Orthorhombic SrZnGa2 from first principles

The starting structure is a calculated one from the Alexandria database (agm002325682).

How was it computed?
Structure relaxed by r2SCAN in our DFT code. Relaxed separately: PBEsol (our DFT code), the machine-learned potential PET-OMAD-S and r2SCAN+D3(BJ) (our DFT code).

Computing times, on virtual CPUs of a shared AMD EPYC server
Method | k-points | One run
r2SCAN (our DFT code) | 9×9×6 | 1.8 min on 1 CPU
r2SCAN (GPAW) | 9×9×6 | not given
r2SCAN (VASP) | 9×9×6 | not given
PBEsol (our DFT code) | 9×9×6 | 63 s on 1 CPU
r2SCAN+D3(BJ) (our DFT code) | 9×9×6 | 82 s on 1 CPU
HSE06 (our DFT code) | 9×9×6 | 1.7 min on 12 CPUs
PET-OMAD-S | n/a | under 1 s on 1 CPU
One run is the wall time to compute the 8-atom cell from scratch, at fixed geometry with those k-points, plus any analysis of its bands, orbitals and charges, which differs between methods.

The density of states is a broadened average over interpolated bands, and can be 20% or more from the value at the Fermi level itself.

Where are the atoms?
The crystal is orthorhombic (Cmcm). Its primitive cell in POSCAR format:
SrZnGa2
1.0
2.3592 -5.3407 0
2.3592 5.3407 0
0 0 6.737
Zn Ga Sr
2 4 2
Direct
0.2074 0.7926 0.25
0.7926 0.2074 0.75
0.62 0.38 0.0584
0.38 0.62 0.9416
0.38 0.62 0.5584
0.62 0.38 0.4416
0.9032 0.0968 0.25
0.0968 0.9032 0.75

What is known of its stability?
At 0 K, PBEsol finds no imaginary vibration at the zone centre.

What does the calculation predict?
Property | r2SCAN | PBEsol | PET-OMAD-S | r2SCAN+D3(BJ)
Formation energy (eV/atom) | −0.363 | −0.347 | −0.365 | −0.375
Volume per atom (Å³) | 21.22 | 20.57 | 20.43 | 20.72
Bulk modulus (GPa) | n/a | 52 | 50 | n/a
Density of states at E_F (states/eV per atom) | 0.32 | 0.37 | n/a | 0.32
Shear modulus (GPa) | n/a | 27 | 30 | n/a
Debye temperature from elasticity (K) | n/a | 260 | 270 | n/a
Highest phonon at Γ (cm⁻¹) | n/a | 201 | 204 | n/a

It has no band gap in r2SCAN. It has none in HSE06 either.